Relaxed structures: RuIrCu

In RuIrCu, every Ru atom was replaced by Ag or W. Each began in the structure of RuIrCu, and the atoms and the lattice relaxed within its symmetry.

RuIrCu (P4/nmm), relaxed in LDA (Quantum ESPRESSO):
{"group": "P4/nmm", "origin": 2, "cell": {"a": 2.668, "c": 10.706}, "sites": [["Cu", "2c", 0.25, 0.25, 0.5728], ["Ir", "2c", 0.25, 0.25, 0.2591], ["Ru", "2c", 0.25, 0.25, 0.9093]]}

AgIrCu (P4/nmm), relaxed in PBEsol (our DFT code):
{"group": "P4/nmm", "origin": 2, "cell": {"a": 2.691, "c": 11.585}, "sites": [["Ag", "2c", 0.25, 0.25, 0.9052], ["Cu", "2c", 0.25, 0.25, 0.5702], ["Ir", "2c", 0.25, 0.25, 0.278]]}

WIrCu (P4/nmm), relaxed in PBEsol (our DFT code):
{"group": "P4/nmm", "origin": 2, "cell": {"a": 2.76, "c": 10.845}, "sites": [["Cu", "2c", 0.25, 0.25, 0.5682], ["Ir", "2c", 0.25, 0.25, 0.2683], ["W", "2c", 0.25, 0.25, 0.9008]]}

WIrCu (P4/nmm), relaxed in LDA (Quantum ESPRESSO):
{"group": "P4/nmm", "origin": 2, "cell": {"a": 2.745, "c": 10.711}, "sites": [["Cu", "2c", 0.25, 0.25, 0.5668], ["Ir", "2c", 0.25, 0.25, 0.2703], ["W", "2c", 0.25, 0.25, 0.9003]]}

WIrCu (P4/nmm), held on the lattice of RuIrCu, relaxed in r2SCAN (our DFT code):
{"group": "P4/nmm", "origin": 2, "cell": {"a": 2.695, "c": 10.875}, "sites": [["Cu", "2c", 0.25, 0.25, 0.5672], ["Ir", "2c", 0.25, 0.25, 0.2705], ["W", "2c", 0.25, 0.25, 0.901]]}

WIrCu (P4/nmm), held on the lattice of RuIrCu, relaxed in PBEsol (our DFT code):
{"group": "P4/nmm", "origin": 2, "cell": {"a": 2.683, "c": 10.834}, "sites": [["Cu", "2c", 0.25, 0.25, 0.5674], ["Ir", "2c", 0.25, 0.25, 0.2704], ["W", "2c", 0.25, 0.25, 0.9014]]}
